Relaxed structures: Co5Ni2Al5

One point defect at a time was put into Co5Ni2Al5: Co-on-Al antisite (next to 8 Al, 2 Co and 2 Ni); Co vacancy (next to 2 Al, 8 Co and 2 Ni); Co-on-Ni antisite. The perfect cell has 36 atoms. Its lattice was held, and the atoms relaxed.

Co5Ni2Al5 (C2), spin-polarized, relaxed in PBEsol:
{"group": "C2", "cell": {"a": 7.756, "b": 4.478, "c": 8.5, "beta": 107.71}, "sites": [["Al", "2a", 0, 0.3409, 0], ["Al", "4c", 0.0904, 0, 0.2711], ["Al", "4c", 0.1704, 0.8296, 0], ["Co", "2b", 0, 0.1822, 0.5], ["Co", "4c", 0.085, 0.4999, 0.7549], ["Co", "4c", 0.1589, 0.6589, 0.5], ["Ni", "4c", 0.2495, 0, 0.7485]]}

A neutral Co-on-Al antisite (next to 8 Al, 2 Co and 2 Ni) in Co5Ni2Al5 (C2), 36-atom cell, spin-polarized, relaxed in PBEsol:
36
Lattice="0 7.7565 0 6.7173 3.8782 0 -2.2391 -1.2927 -8.0974" pbc="T T T"
Al -1.635 2.559 -8.091
Al 2.961 2.69 -8.094
Co -0.002 5.165 -6.09
Ni -0.004 7.742 -6.074
Co 2.247 9.038 -6.118
Ni 2.237 3.869 -6.022
Co 4.48 5.148 -6.017
Al 2.273 6.406 -5.973
Ni 4.492 7.753 -6.047
Al 0.008 2.6 -5.918
Al 4.475 10.303 -5.898
Co -0.786 1.281 -4.056
Co 1.427 5.179 -4.06
Co 1.545 7.798 -4.085
Co 1.536 2.511 -4.049
Co -0.721 3.94 -4.037
Co 3.762 3.906 -4.041
Co -0.713 6.406 -4.049
Co 3.754 6.425 -4.049
Co 3.67 9.024 -4.013
Al 2.223 3.878 -2.179
Al 0.035 7.74 -2.2
Ni 0.009 2.583 -2.076
Co 4.497 5.158 -2.08
Ni 2.235 6.45 -2.05
Al 4.512 7.698 -2.124
Co 0.006 5.17 -2.008
Co 2.245 9.037 -1.979
Ni 4.493 10.338 -2.024
Al 0.668 1.366 -0.003
Al 2.989 2.58 0
Al 3.08 5.281 -0.006
Al 0.766 6.43 0
Co 5.174 6.551 0
Al 2.959 7.762 0
Al 5.233 9.075 0

A neutral Co vacancy (next to 2 Al, 8 Co and 2 Ni) in Co5Ni2Al5 (C2), 36-atom cell, spin-polarized, relaxed in PBEsol:
35
Lattice="0 7.7565 0 6.7173 3.8782 0 -2.2391 -1.2927 -8.0974" pbc="T T T"
Al 2.952 2.573 -8.071
Al 0.755 6.463 -8.083
Ni 2.247 3.908 -6.055
Co 4.548 5.119 -6.15
Co 0.044 5.202 -6.098
Ni 0.05 7.742 -6.058
Ni 4.541 7.815 -6.079
Co 2.254 9.04 -6.082
Al -0.003 2.586 -5.903
Al 4.5 2.611 -5.914
Al 2.548 6.467 -5.644
Co -0.678 3.996 -4.051
Co 3.754 4.017 -4.073
Co 3.643 9.156 -4.055
Co -0.877 1.343 -4.025
Co 1.498 2.576 -4.049
Co 1.357 5.171 -4.047
Co -0.728 6.431 -4.049
Co 1.445 7.886 -4.043
Al 4.321 7.491 -2.453
Al -0.033 -0.006 -2.183
Al 2.24 3.881 -2.194
Ni -0.03 2.593 -2.042
Co -0.049 5.148 -1.999
Ni 2.157 6.438 -2.018
Co 2.24 9.032 -2.015
Ni 4.466 10.291 -2.039
Co 4.489 5.084 -1.948
Al 0.774 1.316 -0.027
Al 3.005 2.552 0
Al 0.71 3.878 0
Al 3.004 5.202 0
Al 0.764 6.434 0
Al 5.235 6.446 0
Al 5.221 9.041 -0.014

A neutral Co-on-Ni antisite in Co5Ni2Al5 (C2), 36-atom cell, spin-polarized, relaxed in PBEsol:
36
Lattice="0 7.7565 0 6.7173 3.8782 0 -2.2391 -1.2927 -8.0974" pbc="T T T"
Al -1.521 2.595 -8.09
Al -1.487 5.143 -8.091
Al 3.005 7.775 -8.096
Ni 0 -0.001 -6.069
Ni 2.239 3.878 -6.075
Co -0.039 5.148 -6.113
Co 4.476 5.216 -6.112
Co 2.279 9.027 -6.114
Co 4.477 7.757 -5.989
Al 0.031 2.567 -5.9
Al 4.479 2.622 -5.901
Al 2.207 6.445 -5.903
Co -0.701 3.93 -4.053
Co 3.754 6.401 -4.054
Co 3.666 9.063 -4.053
Co -0.817 1.291 -4.046
Co 1.541 2.527 -4.046
Co 3.756 3.948 -4.045
Co 1.418 5.158 -4.046
Co -0.71 6.402 -4.046
Co 1.529 7.818 -4.047
Al 2.237 3.876 -2.189
Al 0.003 7.756 -2.198
Al 4.478 7.759 -2.212
Ni 0.001 2.586 -2.038
Ni 4.479 2.587 -2.038
Co -0.001 5.172 -1.983
Co 4.48 5.172 -1.992
Ni 2.237 6.462 -2.038
Co 2.239 9.047 -1.988
Al 0.764 1.33 -0.005
Al 3.009 2.551 -0.004
Al 5.193 3.879 -0.007
Al 3.002 5.199 -0.005
Al 5.241 6.437 -0.011
Al 2.946 7.752 -0.01
